Relaxed structures: InP

The amount of Sb in InP was varied, by putting it in place of one P atom in cells of 36, 16 and 8 atoms. In each cell the atoms and the lattice relaxed.

Sb substituting for P in InP (P63mc), 5.56% Sb, relaxed in r2SCAN:
{"group": "R3m", "cell": {"a": 12.579, "c": 20.664}, "sites": [["In", "3a", 0, 0, 0.1207], ["In", "3a", 0, 0, 0.4448], ["In", "3a", 0, 0, 0.7782], ["In", "9b", 0.0965, 0.5482, 0.6072], ["In", "9b", 0.1098, 0.5549, 0.9464], ["In", "9b", 0.111, 0.222, 0.6109], ["In", "18c", 0.0001, 0.3349, 0.7773], ["P", "3a", 0, 0, 0.3199], ["P", "3a", 0, 0, 0.6531], ["P", "9b", 0.1086, 0.5543, 0.8223], ["P", "9b", 0.1087, 0.5544, 0.4836], ["P", "9b", 0.1108, 0.5554, 0.1528], ["P", "18c", 0.0018, 0.3337, 0.3197], ["Sb", "3a", 0, 0, 0.9868]]}

Sb substituting for P in InP (P63mc), 5.56% Sb, relaxed in PBEsol:
{"group": "R3m", "cell": {"a": 12.517, "c": 20.555}, "sites": [["In", "3a", 0, 0, 0.121], ["In", "3a", 0, 0, 0.4447], ["In", "3a", 0, 0, 0.7783], ["In", "9b", 0.0964, 0.5482, 0.6071], ["In", "9b", 0.1097, 0.5549, 0.9465], ["In", "9b", 0.111, 0.222, 0.6108], ["In", "18c", 0.0001, 0.335, 0.7773], ["P", "3a", 0, 0, 0.3199], ["P", "3a", 0, 0, 0.6531], ["P", "9b", 0.1085, 0.5543, 0.8224], ["P", "9b", 0.1088, 0.5544, 0.4835], ["P", "9b", 0.1108, 0.5554, 0.1527], ["P", "18c", 0.0017, 0.3338, 0.3197], ["Sb", "3a", 0, 0, 0.9869]]}

Sb substituting for P in InP (P63mc), 5.56% Sb, relaxed in HSE06:
{"group": "R3m", "cell": {"a": 12.572, "c": 20.628}, "sites": [["In", "3a", 0, 0, 0.1207], ["In", "3a", 0, 0, 0.4448], ["In", "3a", 0, 0, 0.7783], ["In", "9b", 0.0966, 0.5483, 0.6073], ["In", "9b", 0.1098, 0.5549, 0.9464], ["In", "9b", 0.111, 0.222, 0.6109], ["In", "18c", 0.0001, 0.3349, 0.7774], ["P", "3a", 0, 0, 0.3199], ["P", "3a", 0, 0, 0.6531], ["P", "9b", 0.1087, 0.5543, 0.8222], ["P", "9b", 0.1088, 0.5544, 0.4836], ["P", "9b", 0.1109, 0.5554, 0.1528], ["P", "18c", 0.0018, 0.3337, 0.3197], ["Sb", "3a", 0, 0, 0.9868]]}

Sb substituting for P in InP (P63mc), 12.5% Sb, relaxed in r2SCAN:
16
Lattice="-4.2236 0.0022 6.9408 4.2236 0.0022 6.9408 -4.2236 7.32 0.0024" pbc="T T T"
Sb 0 2.47 2.565
P -2.095 6.09 2.608
In -4.224 4.894 3.439
In -2.206 1.15 3.501
P -4.224 4.916 6.013
P -2.105 1.193 6.062
P 2.105 1.193 6.062
P 0 4.903 6.158
In -4.224 2.458 6.746
In 0 2.43 6.929
In -6.315 6.1 6.97
In -2.132 6.1 6.97
P 0 2.44 9.534
P -2.129 6.092 9.549
In -2.017 1.152 10.441
In -4.224 5.014 10.531

Sb substituting for P in InP (P63mc), 12.5% Sb, relaxed in PBEsol:
16
Lattice="-4.2019 0.0025 6.903 4.2019 0.0025 6.903 -4.2019 7.2828 0.0026" pbc="T T T"
Sb 0 2.462 2.549
P -2.083 6.057 2.595
In -4.202 4.869 3.418
In -2.194 1.143 3.481
P -2.092 1.186 6.029
P 2.092 1.186 6.029
P -4.202 4.893 5.978
P 0 4.878 6.131
In -4.202 2.446 6.703
In 0 2.417 6.892
In -6.281 6.069 6.934
In -2.123 6.069 6.934
P 0 2.429 9.483
P -2.119 6.06 9.498
In -2.008 1.146 10.384
In -4.202 4.991 10.481

Sb substituting for P in InP (P63mc), 12.5% Sb, relaxed in HSE06:
16
Lattice="-4.2211 0.0023 6.9282 4.2211 0.0023 6.9282 -4.2211 7.3153 0.0025" pbc="T T T"
Sb 0 2.466 2.564
P -2.095 6.085 2.605
In -4.221 4.889 3.435
In -2.205 1.149 3.493
P -4.221 4.912 6.007
P -2.104 1.194 6.052
P 2.104 1.194 6.052
P 0 4.9 6.144
In -4.221 2.456 6.736
In 0 2.43 6.914
In -6.312 6.097 6.956
In -2.13 6.097 6.956
P 0 2.439 9.517
P -2.126 6.088 9.533
In -2.016 1.151 10.421
In -4.221 5.01 10.507

Sb substituting for P in InP (P63mc), 25% Sb, relaxed in r2SCAN:
8
Lattice="4.2768 0 0 -2.1384 3.7038 0 0 0 14.1198" pbc="T T T"
Sb 0 2.469 2.599
In 2.138 1.235 3.776
P 2.138 1.235 6.329
In 0 2.469 7.135
P 0 2.469 9.708
In 2.138 1.235 10.515
P 2.138 1.235 13.089
In 0 2.469 13.892

Sb substituting for P in InP (P63mc), 25% Sb, relaxed in PBEsol:
8
Lattice="4.2562 0 0 -2.1281 3.6859 0 0 0 14.0339" pbc="T T T"
Sb 0 2.457 2.575
In 2.128 1.229 3.765
P 2.128 1.229 6.302
In 0 2.457 7.097
P 0 2.457 9.656
In 2.128 1.229 10.441
P 2.128 1.229 13.007
In 0 2.457 13.791

Sb substituting for P in InP (P63mc), 25% Sb, relaxed in HSE06:
8
Lattice="4.2754 0 0 -2.1377 3.7026 0 0 0 14.0435" pbc="T T T"
Sb 0 2.468 2.597
In 2.138 1.234 3.735
P 2.138 1.234 6.291
In 0 2.468 7.089
P 0 2.468 9.657
In 2.138 1.234 10.457
P 2.138 1.234 13.024
In 0 2.468 13.832
